Relaxed structures: MnAl5

Films of MnAl5 with (10-10) faces were cut to different thicknesses. Each has the bulk's composition, and bare surfaces. Indices refer to the conventional cell of the ordered crystal (P-62m). On the hexagonal axes of the simpler crystal in which Al and Mn aren't told apart, (10-10) is of the type {11-20}. The in-plane lattice was held at the bulk's, and all atoms relaxed.

MnAl5 (P-62m), relaxed in r2SCAN+rVV10:
{"group": "P-62m", "cell": {"a": 4.656, "c": 4.472}, "sites": [["Al", "2c", "1/3", "2/3", 0], ["Al", "3g", 0, 0.3161, 0.5], ["Mn", "1a", 0, 0, 0]]}

The (10-10) surface of MnAl5 (P-62m), 4.0 Å film, spin-polarized, relaxed in r2SCAN:
6
Lattice="4.6614 0 0 0 4.4787 0 0 0 15.6923" pbc="T T F"
Al 4.609 0 6.47
Al 3.15 2.239 6.451
Mn 2.256 0 7.846
Al 0.872 2.239 7.846
Al 4.609 0 9.222
Al 3.15 2.239 9.241

The (10-10) surface of MnAl5 (P-62m), 4.0 Å film, spin-polarized, relaxed in PBEsol (doubtful):
6
Lattice="4.6632 0 0 0 4.4986 0 0 0 15.6923" pbc="T T F"
Al 4.619 0 6.531
Al 3.137 2.249 6.506
Mn 2.237 0 7.846
Al 0.903 2.249 7.846
Al 4.619 0 9.161
Al 3.137 2.249 9.186

The (10-10) surface of MnAl5 (P-62m), 4.0 Å film, spin-polarized, relaxed in r2SCAN+rVV10:
6
Lattice="4.6555 0 0 0 4.4724 0 0 0 15.6923" pbc="T T F"
Al 4.607 0 6.469
Al 3.142 2.236 6.451
Mn 2.256 0 7.846
Al 0.868 2.236 7.846
Al 4.607 0 9.224
Al 3.142 2.236 9.242

The (10-10) surface of MnAl5 (P-62m), 8.1 Å film, relaxed in r2SCAN:
12
Lattice="4.6614 0 0 0 4.4787 0 0 0 19.7308" pbc="T T F"
Al 3.139 2.239 6.562
Al 4.574 0 6.718
Al 0.903 2.239 7.733
Mn 2.26 0 7.837
Al 3.083 2.239 9.122
Al 0.026 0 9.253
Al 2.357 0 10.478
Al 0.752 2.239 10.609
Mn 4.591 0 11.894
Al 3.234 2.239 11.997
Al 2.243 0 13.013
Al 0.808 2.239 13.169

The (10-10) surface of MnAl5 (P-62m), 8.1 Å film, relaxed in PBEsol:
12
Lattice="4.6632 0 0 0 4.4986 0 0 0 19.7308" pbc="T T F"
Al 3.139 2.249 6.553
Al 4.582 0 6.717
Al 0.904 2.249 7.726
Mn 2.258 0 7.836
Al 3.08 2.249 9.115
Al 0.027 0 9.256
Al 2.358 0 10.475
Al 0.748 2.249 10.616
Mn 4.59 0 11.895
Al 3.236 2.249 12.005
Al 2.25 0 13.014
Al 0.807 2.249 13.178

The (10-10) surface of MnAl5 (P-62m), 8.1 Å film, relaxed in r2SCAN+rVV10:
12
Lattice="4.6555 0 0 0 4.4724 0 0 0 19.7308" pbc="T T F"
Al 3.132 2.236 6.562
Al 4.572 0 6.715
Al 0.9 2.236 7.739
Mn 2.259 0 7.839
Al 3.079 2.236 9.122
Al 0.025 0 9.252
Al 2.353 0 10.479
Al 0.751 2.236 10.609
Mn 4.586 0 11.892
Al 3.228 2.236 11.992
Al 2.244 0 13.015
Al 0.804 2.236 13.169

The (10-10) surface of MnAl5 (P-62m), 12.1 Å film, relaxed in r2SCAN:
18
Lattice="4.6614 0 0 0 4.4787 0 0 0 23.7692" pbc="T T F"
Al 3.125 2.239 6.55
Al 4.565 0 6.726
Al 0.894 2.239 7.744
Mn 2.251 0 7.836
Al 3.071 2.239 9.103
Al 0.021 0 9.265
Al 2.347 0 10.546
Al 0.758 2.239 10.598
Mn 0.019 0 11.885
Al 3.206 2.239 11.885
Al 2.347 0 13.224
Al 0.758 2.239 13.172
Al 0.021 0 14.504
Al 3.071 2.239 14.666
Mn 2.251 0 15.933
Al 0.894 2.239 16.026
Al 4.565 0 17.043
Al 3.125 2.239 17.22

The (10-10) surface of MnAl5 (P-62m), 12.1 Å film, relaxed in PBEsol:
18
Lattice="4.6632 0 0 0 4.4986 0 0 0 23.7692" pbc="T T F"
Al 3.117 2.249 6.531
Al 4.578 0 6.719
Al 0.894 2.249 7.747
Mn 2.253 0 7.832
Al 3.072 2.249 9.093
Al 0.021 0 9.266
Al 2.349 0 10.544
Al 0.758 2.249 10.597
Mn 0.014 0 11.885
Al 3.21 2.249 11.885
Al 2.349 0 13.226
Al 0.758 2.249 13.172
Al 0.021 0 14.504
Al 3.072 2.249 14.676
Mn 2.253 0 15.937
Al 0.894 2.249 16.022
Al 4.578 0 17.05
Al 3.117 2.249 17.238

The (10-10) surface of MnAl5 (P-62m), 12.1 Å film, relaxed in r2SCAN+rVV10:
18
Lattice="4.6555 0 0 0 4.4724 0 0 0 23.7692" pbc="T T F"
Al 3.116 2.236 6.549
Al 4.563 0 6.726
Mn 2.25 0 7.843
Al 0.891 2.236 7.753
Al 3.068 2.236 9.105
Al 0.02 0 9.266
Al 2.344 0 10.547
Al 0.758 2.236 10.599
Mn 0.019 0 11.885
Al 3.202 2.236 11.885
Al 2.344 0 13.222
Al 0.758 2.236 13.17
Al 0.02 0 14.503
Al 3.068 2.236 14.664
Mn 2.25 0 15.927
Al 0.891 2.236 16.016
Al 4.563 0 17.043
Al 3.116 2.236 17.22

The (10-10) surface of MnAl5 (P-62m), 16.2 Å film, relaxed in r2SCAN:
24
Lattice="4.6614 0 0 0 4.4787 0 0 0 27.8077" pbc="T T F"
Al 3.107 2.239 6.548
Al 4.559 0 6.724
Mn 2.243 0 7.828
Al 0.884 2.239 7.755
Al 3.066 2.239 9.104
Al 0.017 0 9.266
Al 2.343 0 10.554
Al 0.756 2.239 10.589
Mn 0.018 0 11.882
Al 3.206 2.239 11.885
Al 2.352 0 13.238
Al 0.756 2.239 13.152
Al 0.022 0 14.569
Al 3.087 2.239 14.656
Mn 2.348 0 15.926
Al 0.876 2.239 15.922
Al 3.087 2.239 17.219
Al 0.013 0 17.253
Al 2.348 0 18.542
Al 0.735 2.239 18.703
Mn 4.573 0 19.979
Al 3.214 2.239 20.053
Al 2.228 0 21.084
Al 0.776 2.239 21.26

The (10-10) surface of MnAl5 (P-62m), 16.2 Å film, relaxed in PBEsol:
24
Lattice="4.6632 0 0 0 4.4986 0 0 0 27.8077" pbc="T T F"
Al 3.101 2.249 6.524
Al 4.57 0 6.718
Mn 2.245 0 7.825
Al 0.884 2.249 7.752
Al 3.067 2.249 9.089
Al 0.018 0 9.265
Al 2.346 0 10.551
Al 0.755 2.249 10.588
Mn 0.015 0 11.88
Al 3.21 2.249 11.883
Al 0.753 2.249 13.15
Al 2.35 0 13.237
Al 0.019 0 14.57
Al 3.085 2.249 14.658
Mn 2.347 0 15.928
Al 0.878 2.249 15.925
Al 3.087 2.249 17.22
Al 0.015 0 17.257
Al 2.35 0 18.542
Al 0.736 2.249 18.719
Mn 4.576 0 19.983
Al 3.216 2.249 20.056
Al 2.238 0 21.09
Al 0.769 2.249 21.284

The (10-10) surface of MnAl5 (P-62m), 16.2 Å film, relaxed in r2SCAN+rVV10:
24
Lattice="4.6555 0 0 0 4.4724 0 0 0 27.8077" pbc="T T F"
Al 3.097 2.236 6.548
Al 4.558 0 6.725
Mn 2.242 0 7.836
Al 0.88 2.236 7.767
Al 3.063 2.236 9.108
Al 0.017 0 9.269
Al 2.341 0 10.558
Al 0.755 2.236 10.593
Mn 0.018 0 11.884
Al 3.202 2.236 11.887
Al 2.349 0 13.239
Al 0.755 2.236 13.153
Al 0.021 0 14.569
Al 3.083 2.236 14.654
Mn 2.346 0 15.923
Al 0.875 2.236 15.92
Al 0.013 0 17.25
Al 3.083 2.236 17.215
Al 2.345 0 18.539
Al 0.735 2.236 18.7
Mn 4.569 0 19.972
Al 3.208 2.236 20.04
Al 2.23 0 21.083
Al 0.769 2.236 21.26
